Relaxed structures: Li5SbO5

In Li5SbO5, a fraction x of the Li atoms was replaced by Na. Every composition used one cell of 11 atoms with 5 of these sites, and the atoms and the lattice relaxed.

Li5SbO5 (C2/m), relaxed in N12 (VASP):
{"group": "C2/m", "cell": {"a": 9.638, "b": 3.988, "c": 5.77, "beta": 108.85}, "sites": [["Li", "2c", 0, 0, 0.5], ["Li", "4i", 0.189, 0.5, 0.8602], ["Li", "4i", 0.2129, 0.5, 0.344], ["O", "2b", 0, 0.5, 0], ["O", "4i", 0.1442, 0, 0.8262], ["O", "4i", 0.1568, 0, 0.3171], ["Sb", "2a", 0, 0, 0]]}

Na2Li3SbO5 (Cm), relaxed in PBEsol (VASP):
{"group": "Cm", "cell": {"a": 10.141, "b": 4.138, "c": 6.227, "beta": 109.04}, "sites": [["Li", "2a", 0.0357, 0, 0.4791], ["Li", "2a", 0.1169, 0.5, 0.2666], ["Li", "2a", 0.1187, 0.5, 0.8343], ["Na", "2a", 0.3179, 0, 0.6386], ["Na", "2a", 0.4844, 0.5, 0.9798], ["O", "2a", 0.159, 0, 0.8301], ["O", "2a", 0.1675, 0, 0.301], ["O", "2a", 0.2906, 0.5, 0.1282], ["O", "2a", 0.4527, 0, 0.99], ["O", "2a", 0.4698, 0, 0.437], ["Sb", "2a", 0.3085, 0, 0.1422]]}

Na2Li3SbO5 (Cm), relaxed in r2SCAN (VASP):
{"group": "Cm", "cell": {"a": 10.105, "b": 4.119, "c": 6.187, "beta": 109.21}, "sites": [["Li", "2a", 0.0362, 0, 0.4797], ["Li", "2a", 0.1155, 0.5, 0.8271], ["Li", "2a", 0.1169, 0.5, 0.268], ["Na", "2a", 0.3173, 0, 0.6397], ["Na", "2a", 0.4847, 0.5, 0.9789], ["O", "2a", 0.159, 0, 0.8297], ["O", "2a", 0.1678, 0, 0.3006], ["O", "2a", 0.2929, 0.5, 0.1295], ["O", "2a", 0.4529, 0, 0.9915], ["O", "2a", 0.4697, 0, 0.4397], ["Sb", "2a", 0.3086, 0, 0.1426]]}

Na2Li3SbO5 (Cm), relaxed in N12 (VASP):
{"group": "Cm", "cell": {"a": 10.1, "b": 4.098, "c": 6.192, "beta": 108.79}, "sites": [["Li", "2a", 0.038, 0, 0.4822], ["Li", "2a", 0.1159, 0.5, 0.2658], ["Li", "2a", 0.1192, 0.5, 0.8365], ["Na", "2a", 0.3183, 0, 0.6383], ["Na", "2a", 0.4856, 0.5, 0.9823], ["O", "2a", 0.1595, 0, 0.8313], ["O", "2a", 0.1686, 0, 0.3013], ["O", "2a", 0.2892, 0.5, 0.1252], ["O", "2a", 0.4513, 0, 0.9892], ["O", "2a", 0.4679, 0, 0.4333], ["Sb", "2a", 0.308, 0, 0.1413]]}

Na3Li2SbO5 (Cm), relaxed in PBEsol (VASP):
{"group": "Cm", "cell": {"a": 10.271, "b": 4.226, "c": 6.412, "beta": 106.24}, "sites": [["Li", "2a", 0.3716, 0, 0.129], ["Li", "2a", 0.3844, 0, 0.7399], ["Na", "2a", 0.0097, 0, 0.0009], ["Na", "2a", 0.1842, 0.5, 0.3681], ["Na", "2a", 0.4795, 0.5, 0.5108], ["O", "2a", 0.0412, 0.5, 0.593], ["O", "2a", 0.0462, 0.5, 0.0247], ["O", "2a", 0.2088, 0, 0.879], ["O", "2a", 0.328, 0.5, 0.7045], ["O", "2a", 0.334, 0.5, 0.1559], ["Sb", "2a", 0.1909, 0.5, 0.8672]]}

Na3Li2SbO5 (Cm), relaxed in r2SCAN (VASP):
{"group": "Cm", "cell": {"a": 10.232, "b": 4.204, "c": 6.375, "beta": 106.19}, "sites": [["Li", "2a", 0.3731, 0, 0.1305], ["Li", "2a", 0.3847, 0, 0.7386], ["Na", "2a", 0.0088, 0, 0.0003], ["Na", "2a", 0.1844, 0.5, 0.3676], ["Na", "2a", 0.4786, 0.5, 0.5097], ["O", "2a", 0.042, 0.5, 0.5929], ["O", "2a", 0.0464, 0.5, 0.0248], ["O", "2a", 0.2076, 0, 0.88], ["O", "2a", 0.328, 0.5, 0.7048], ["O", "2a", 0.334, 0.5, 0.1562], ["Sb", "2a", 0.1909, 0.5, 0.8676]]}

Na3Li2SbO5 (Cm), relaxed in N12 (VASP):
{"group": "Cm", "cell": {"a": 10.223, "b": 4.188, "c": 6.379, "beta": 105.99}, "sites": [["Li", "2a", 0.3714, 0, 0.1271], ["Li", "2a", 0.3851, 0, 0.7399], ["Na", "2a", 0.0091, 0, 0.9995], ["Na", "2a", 0.1839, 0.5, 0.3685], ["Na", "2a", 0.4779, 0.5, 0.5092], ["O", "2a", 0.0427, 0.5, 0.5962], ["O", "2a", 0.0473, 0.5, 0.0249], ["O", "2a", 0.2094, 0, 0.8807], ["O", "2a", 0.3273, 0.5, 0.7049], ["O", "2a", 0.3332, 0.5, 0.1544], ["Sb", "2a", 0.1912, 0.5, 0.8679]]}

Na4LiSbO5 (Cm), relaxed in PBEsol (VASP):
{"group": "Cm", "cell": {"a": 10.643, "b": 4.305, "c": 6.425, "beta": 107.15}, "sites": [["Li", "2a", 0.3684, 0, 0.1299], ["Na", "2a", 0.0092, 0, 0.0057], ["Na", "2a", 0.1871, 0.5, 0.3664], ["Na", "2a", 0.3714, 0, 0.7135], ["Na", "2a", 0.4855, 0.5, 0.5188], ["O", "2a", 0.0509, 0.5, 0.5852], ["O", "2a", 0.054, 0.5, 0.0283], ["O", "2a", 0.2021, 0, 0.8891], ["O", "2a", 0.3232, 0.5, 0.7077], ["O", "2a", 0.3359, 0.5, 0.1579], ["Sb", "2a", 0.1908, 0.5, 0.8706]]}

Na4LiSbO5 (Cm), relaxed in r2SCAN (VASP):
{"group": "Cm", "cell": {"a": 10.567, "b": 4.288, "c": 6.382, "beta": 107.22}, "sites": [["Li", "2a", 0.3707, 0, 0.1323], ["Na", "2a", 0.0095, 0, 0.0072], ["Na", "2a", 0.1867, 0.5, 0.3661], ["Na", "2a", 0.3716, 0, 0.7122], ["Na", "2a", 0.4844, 0.5, 0.5192], ["O", "2a", 0.0508, 0.5, 0.584], ["O", "2a", 0.0533, 0.5, 0.0274], ["O", "2a", 0.2014, 0, 0.8876], ["O", "2a", 0.3237, 0.5, 0.7082], ["O", "2a", 0.3357, 0.5, 0.1586], ["Sb", "2a", 0.1908, 0.5, 0.8703]]}

Na4LiSbO5 (Cm), relaxed in N12 (VASP):
{"group": "Cm", "cell": {"a": 10.597, "b": 4.27, "c": 6.394, "beta": 106.97}, "sites": [["Li", "2a", 0.3675, 0, 0.1281], ["Na", "2a", 0.009, 0, 0.0049], ["Na", "2a", 0.1867, 0.5, 0.3668], ["Na", "2a", 0.3722, 0, 0.7144], ["Na", "2a", 0.4842, 0.5, 0.5166], ["O", "2a", 0.0522, 0.5, 0.5883], ["O", "2a", 0.0552, 0.5, 0.0285], ["O", "2a", 0.2028, 0, 0.8901], ["O", "2a", 0.3224, 0.5, 0.7082], ["O", "2a", 0.3351, 0.5, 0.1562], ["Sb", "2a", 0.1911, 0.5, 0.871]]}

Na5SbO5 (C2/m), relaxed in HSE06 (VASP):
{"group": "C2/m", "cell": {"a": 10.804, "b": 4.381, "c": 6.408, "beta": 108.58}, "sites": [["Na", "2c", 0, 0, 0.5], ["Na", "4i", 0.1795, 0.5, 0.8592], ["Na", "4i", 0.1984, 0.5, 0.3227], ["O", "2b", 0, 0.5, 0], ["O", "4i", 0.1308, 0, 0.8445], ["O", "4i", 0.1422, 0, 0.2904], ["Sb", "2a", 0, 0, 0]]}

Na5SbO5 (C2/m), relaxed in PBEsol (VASP):
{"group": "C2/m", "cell": {"a": 10.787, "b": 4.409, "c": 6.413, "beta": 108.67}, "sites": [["Na", "2c", 0, 0, 0.5], ["Na", "4i", 0.1785, 0.5, 0.8573], ["Na", "4i", 0.1975, 0.5, 0.3229], ["O", "2b", 0, 0.5, 0], ["O", "4i", 0.1324, 0, 0.8442], ["O", "4i", 0.1436, 0, 0.2934], ["Sb", "2a", 0, 0, 0]]}

Na5SbO5 (C2/m), relaxed in r2SCAN (VASP):
{"group": "C2/m", "cell": {"a": 10.72, "b": 4.386, "c": 6.369, "beta": 108.75}, "sites": [["Na", "2c", 0, 0, 0.5], ["Na", "4i", 0.1783, 0.5, 0.8562], ["Na", "4i", 0.1995, 0.5, 0.3242], ["O", "2b", 0, 0.5, 0], ["O", "4i", 0.1327, 0, 0.8448], ["O", "4i", 0.1437, 0, 0.2943], ["Sb", "2a", 0, 0, 0]]}

Na5SbO5 (C2/m), relaxed in N12 (VASP):
{"group": "C2/m", "cell": {"a": 10.729, "b": 4.386, "c": 6.378, "beta": 108.66}, "sites": [["Na", "2c", 0, 0, 0.5], ["Na", "4i", 0.1786, 0.5, 0.8583], ["Na", "4i", 0.1976, 0.5, 0.3228], ["O", "2b", 0, 0.5, 0], ["O", "4i", 0.1314, 0, 0.8445], ["O", "4i", 0.143, 0, 0.2916], ["Sb", "2a", 0, 0, 0]]}
